Crystal record: B2AlP2Sb (P3m1)

B2AlP2Sb was derived from Ga2AlP2As (P3m1; itself made from GaP by substitution) by replacing Ga by B, then replacing As by Sb.

We optimised the atoms and lattice with plane-wave PBE in VASP, keeping the symmetry. We then ran G0W0@PBE (ABINIT) and PBEsol+SOC (GPAW) on the result.

Computing times, on virtual CPUs of a shared server
Method | k-points | One run
PBE (VASP) | 8×8×3 | not given
PBEsol+SOC (GPAW) | 8×8×3 | 86 s on 2 CPUs
MS2 (GPAW) | 8×8×3 | 2.9 min on 2 CPUs
HSE06@PBE (GPAW) | 5×5×2 | 46 s on 2 CPUs
G0W0@PBE (ABINIT) | 4×4×1 | not given
One run is the wall time to compute the 6-atom cell from scratch, at fixed geometry with those k-points, plus any analysis of its bands, orbitals and charges, which differs between methods.

The G0W0@PBE gap is rough, as its k-mesh is coarse. The formation energy's elemental references include orthorhombic P.

data_B2AlP2Sb
_symmetry_space_group_name_H-M 'P3m1'
_symmetry_Int_Tables_number 156
_cell_length_a 3.611
_cell_length_b 3.611
_cell_length_c 9.038
_cell_angle_alpha 90
_cell_angle_beta 90
_cell_angle_gamma 120
loop_
_atom_site_label
_atom_site_fract_x
_atom_site_fract_y
_atom_site_fract_z
Al1 0.3333 0.6667 0.3528
P1 0 0 0.7461
P2 0.6667 0.3333 0.4584
B1 0 0 0.9612
B2 0.6667 0.3333 0.6776
Sb1 0.3333 0.6667 0.0539

Property | Method and value
Band gap (eV) | PBE gives 0.55, G0W0@PBE gives 1.08, PBEsol+SOC gives 0.38
Formation energy (eV/atom) | PBE gives −0.039
Volume per atom (Å³) | PBE gives 17.01
Bulk modulus (GPa) | PBE gives 99

In PBE the gap is indirect; the valence edge is mainly B p, P p and Sb p.

At 0 K, PBE finds no imaginary vibration at the zone centre.